Relaxed structures: NiCo2SiGe

Films of NiCo2SiGe with (11-20) faces were cut to different thicknesses. Each has the bulk's composition, and bare surfaces. Indices refer to the conventional cell of the ordered crystal (P-6m2). The in-plane lattice was held at the bulk's, and all atoms relaxed.

The (11-20) surface of NiCo2SiGe (P-6m2), 3.8 Å film, relaxed in PBE (VASP):
10
Lattice="4.9805 0 0 0 6.5649 0 0 0 14.8948" pbc="T T F"
Ni 2.49 3.297 6.162
Ge 0 3.545 6.489
Si 2.49 0.847 6.561
Co 1.268 5.456 6.951
Co 3.713 5.456 6.951
Co 1.268 2.173 7.944
Co 3.713 2.173 7.944
Si 2.49 4.129 8.334
Ge 0 0.262 8.406
Ni 2.49 0.015 8.733

The (11-20) surface of NiCo2SiGe (P-6m2), 5.7 Å film, relaxed in PBE (VASP):
15
Lattice="4.9805 0 0 0 6.5649 0 0 0 16.7897" pbc="T T F"
Si 2.49 0.95 6.39
Ni 2.49 3.225 6.385
Co 1.263 5.471 6.641
Co 3.718 5.471 6.641
Ge 0 3.446 6.742
Ni 2.49 0.021 8.395
Ge 0 0.057 8.395
Co 1.274 2.211 8.395
Co 3.707 2.211 8.395
Si 2.49 4.329 8.395
Ge 0 3.446 10.048
Co 1.263 5.471 10.149
Co 3.718 5.471 10.149
Si 2.49 0.95 10.4
Ni 2.49 3.225 10.405

The (11-20) surface of NiCo2SiGe (P-6m2), 7.6 Å film, relaxed in PBE (VASP):
20
Lattice="4.9805 0 0 0 6.5649 0 0 0 18.6845" pbc="T T F"
Ni 2.49 3.257 6.227
Si 2.49 0.962 6.512
Ge 0 3.507 6.633
Co 1.231 5.548 6.702
Co 3.75 5.548 6.702
Co 1.241 2.146 8.187
Co 3.74 2.146 8.187
Si 2.49 4.309 8.202
Ge 0 6.536 8.574
Ni 2.49 6.524 8.583
Ni 2.49 3.242 10.101
Ge 0 3.254 10.111
Si 2.49 1.027 10.483
Co 1.241 5.428 10.497
Co 3.74 5.428 10.497
Co 1.231 2.266 11.983
Co 3.75 2.266 11.983
Ge 0 0.224 12.051
Si 2.49 4.244 12.173
Ni 2.49 6.539 12.457
